Relaxed structures: Cs2NiBi2

In Cs2NiBi2, a fraction x of the Cs atoms was replaced by Rb. Every composition used one cell of 10 atoms with 4 of these sites, and the atoms and the lattice relaxed.

Cs2NiBi2 (Cmcm), relaxed in r2SCAN (VASP):
{"group": "Cmcm", "cell": {"a": 7.903, "b": 14.828, "c": 6.805}, "sites": [["Bi", "8g", 0.1871, 0.09, 0.25], ["Cs", "4c", 0, 0.1957, 0.75], ["Cs", "4c", 0, 0.3846, 0.25], ["Ni", "4a", 0, 0, 0]]}

Cs3RbNi2Bi4 (Amm2), relaxed in PBEsol (VASP):
{"group": "Amm2", "cell": {"a": 6.61, "b": 7.692, "c": 14.502}, "sites": [["Bi", "4d", 0, 0.193, 0.0932], ["Bi", "4e", 0.5, 0.1929, 0.9085], ["Cs", "2a", 0, 0, 0.3832], ["Cs", "2a", 0, 0, 0.8039], ["Cs", "2b", 0.5, 0, 0.6179], ["Ni", "4c", 0.2464, 0, 0.9995], ["Rb", "2b", 0.5, 0, 0.1926]]}

CsRbNiBi2 (Cmcm), relaxed in PBEsol (VASP):
{"group": "Cmcm", "cell": {"a": 7.663, "b": 14.376, "c": 6.53}, "sites": [["Bi", "8g", 0.194, 0.0943, 0.25], ["Cs", "4c", 0, 0.3821, 0.25], ["Ni", "4a", 0, 0, 0], ["Rb", "4c", 0, 0.1945, 0.75]]}

CsRb3Ni2Bi4 (Amm2), relaxed in PBEsol (VASP):
{"group": "Amm2", "cell": {"a": 6.46, "b": 7.607, "c": 14.395}, "sites": [["Bi", "4d", 0, 0.1981, 0.0965], ["Bi", "4e", 0.5, 0.1966, 0.909], ["Cs", "2a", 0, 0, 0.3827], ["Ni", "4c", 0.238, 0, 0.9972], ["Rb", "2a", 0, 0, 0.8023], ["Rb", "2b", 0.5, 0, 0.194], ["Rb", "2b", 0.5, 0, 0.6155]]}

Rb2NiBi2 (Cmcm), spin-polarized, relaxed in PBEsol (VASP):
{"group": "Cmcm", "cell": {"a": 7.471, "b": 14.565, "c": 6.37}, "sites": [["Bi", "8g", 0.2009, 0.0953, 0.25], ["Ni", "4a", 0, 0, 0], ["Rb", "4c", 0, 0.1962, 0.75], ["Rb", "4c", 0, 0.3884, 0.25]]}
